MgGeS3 (Pnma)

MgGeS3 was built from MgSiO3 (Pnma) by replacing Si by Ge, then replacing O by S.

VASP relaxed the cell in r2SCAN, with PBE PAW potentials (Mg, S, Ge_d), a 520 eV cutoff, Gaussian smearing of 0.1 eV. That geometry also served for G0W0@r2SCAN (VASP). A copy was also relaxed with PBEsol (VASP).

Computing times, on virtual CPUs of a shared Intel Xeon server
Method | k-points | One run
r2SCAN (VASP) | 5×3×5 | 6.2 min on 2 CPUs
PBEsol (VASP) | 5×3×5 | 5.8 min on 1 CPU
LAK (VASP) | 5×3×5 | 6.3 min on 2 CPUs
r2SCANh (VASP) | 3×2×3 | 4.6 min on 16 CPUs
HSE06 (VASP) | 3×2×3 | 9.5 min on 16 CPUs
G0W0@r2SCAN (VASP) | 2×2×2 | 53 min on 16 CPUs
evGW@r2SCAN (VASP) | 2×1×2 | 24 min on 16 CPUs
One run is the wall time to compute the 20-atom cell from scratch, at fixed geometry with those k-points, plus any analysis of its bands, orbitals and charges, which differs between methods.

A machine-learned potential finds that this structure, once disturbed, distorts and gains at least 92 meV per atom. The G0W0@r2SCAN gap is rough, as its basis and k-mesh aren't fully converged. The formation energy's elemental references include the S8 molecule. Optical values are for the mean permittivity over polarisations, from direct transitions, broadened by 0.1 eV or more, and lack excitons, local fields and phonons. They have a k-mesh of their own (8×4×8), which can leave them a few per cent off. For G0W0@r2SCAN they come from the transitions of r2SCAN, all moved by the difference between the direct gaps, which can jump by a few tenths of an eV where that gap changes its k-point or its bands. The onset of absorption is not the band gap. In tests on known crystals, it was typically 23% too low in PBEsol and 8% too low in r2SCAN.

data_MgGeS3
_symmetry_space_group_name_H-M 'Pnma'
_symmetry_Int_Tables_number 62
_cell_length_a 6.422
_cell_length_b 9.249
_cell_length_c 6.155
_cell_angle_alpha 90
_cell_angle_beta 90
_cell_angle_gamma 90
loop_
_atom_site_label
_atom_site_fract_x
_atom_site_fract_y
_atom_site_fract_z
S1 0.0585 0.75 0.1414
S2 0.3062 0.0737 0.1871
Mg1 0.0858 0.25 0.4664
Ge1 0 0 0

At 0 K, the machine-learned potential MACE-MPA-0 finds it unstable, with imaginary vibration at the zone centre (down to 79i cm⁻¹).

Band gap (eV): r2SCAN gives 0.60, G0W0@r2SCAN gives 1.14, PBEsol gives 0.33
Formation energy (eV/atom): r2SCAN gives −0.646, PBEsol gives −0.600
Volume per atom (Å³): r2SCAN gives 18.28, PBEsol gives 18.03
Onset of strong absorption (10 per μm), in eV: r2SCAN gives 1.42, G0W0@r2SCAN gives 1.80, PBEsol gives 1.20

In r2SCAN the gap is indirect; the valence edge is mainly S p; the conduction edge is mainly S p and Ge s. evGW@r2SCAN tends to overestimate gaps. The self-consistent evGW@r2SCAN in the program VASP gives a band gap of 1.17 eV.